Computed properties of TaMnNi2 (I4/mmm)

TaMnNi2 was modelled from TaMnPt2 (I4/mmm) by replacing Pt by Ni.

The geometry is from PBEsol (VASP, 500 eV cutoff) under symmetry constraints. Single-point runs followed with r2SCAN (Quantum ESPRESSO). Values from the machine-learned potential PET-OMat-S follow a separate relaxation.

Computing times, on virtual CPUs of a shared AMD EPYC server
Method | k-points | One run
PBEsol (VASP) | 14×14×14 | not given
r2SCAN (Quantum ESPRESSO) | 14×14×14 | 20 min on 16 CPUs
RPA@PBEsol (VASP) | n/a | not given
PET-OMat-S | n/a | under 1 s on 1 CPU
PBEsol+DMFT (w2dynamics) | 18×18×18 | not given
One run is the wall time to compute the 4-atom cell from scratch, at fixed geometry with those k-points, plus any analysis of its bands, orbitals and charges, which differs between methods. The RPA's time for a cell covers about twenty starts of its program, on the primitive cell and several k-meshes, which count as one run. DMFT's k-points and times are for primitive cells, which can have fewer atoms, and one run covers its bands and all the iterations of its loop.

The formation energy's elemental references include antiferromagnetic fcc Mn. The anisotropy is the energy with the spins across an axis, as a mean over such directions, less that with them along it. Here that axis is the crystal's main axis of symmetry. It is the spin-orbit part alone, with no dipolar or shape energy, for a perfectly ordered crystal at 0 K, from the magnetic force theorem on a finer k-mesh than the one listed (in the first method, 24×24×24). In tests on 17 metals, PBEsol gave the measured sign for 16, but came within a factor of two for only 10. Bulk TaMnNi2 was computed with parallel spins. At its relaxed geometry under PBEsol, the lower of two antiparallel starts ends about 25 meV per magnetic atom higher, and no other order was tried.

The crystal is tetragonal (I4/mmm). Its primitive cell in extended XYZ format, in Å:
4
Lattice="-1.8045 1.8045 3.7482 1.8045 -1.8045 3.7482 1.8045 1.8045 -3.7482" pbc="T T T"
Mn 0 0 3.748
Ta 0 0 0
Ni 0 1.804 1.874
Ni 1.804 0 1.874

Formation energy (eV/atom): PBEsol gives −0.216, PET-OMat-S gives −0.209
Spin moment per atom (μB): PBEsol gives 0.56, r2SCAN gives 0.73
Volume per atom (Å³): PBEsol gives 12.20, PET-OMat-S gives 12.58
Magnetocrystalline anisotropy (positive for an easy axis), in meV/atom: PBEsol gives −0.646

It has no band gap in PBEsol, and the states at the Fermi level are mainly Mn d and Ni d. Dynamical mean-field theory (PBEsol+DMFT in w2dynamics; U = 6 eV and J = 0.76 eV on Mn d; U = 8.5 eV and J = 0.93 eV on Ni d) describes the paramagnet at 600 K. Such results depend on U and J. The paramagnet is a bad metal, in which d electrons of Mn scatter too strongly to form quasiparticles, so it has no mass enhancement. It has unscreened d moments of up to 1.8 μB.

At 0 K, PET-OMat-S finds no imaginary vibration in a supercell of 32 atoms. The RPA's numerical error is about 5 meV per atom in a crystal with a clear gap and 15 in one without (40 in a magnetic metal), or at times three times that, so it doesn't resolve smaller differences. Its formation energies count from magnetic elements whose own energies can be 0.1 to 0.2 eV per atom off. In RPA@PBEsol (VASP), at the PBEsol geometry and so with some strain energy, this crystal's formation energy from the elements is −0.172 eV/atom.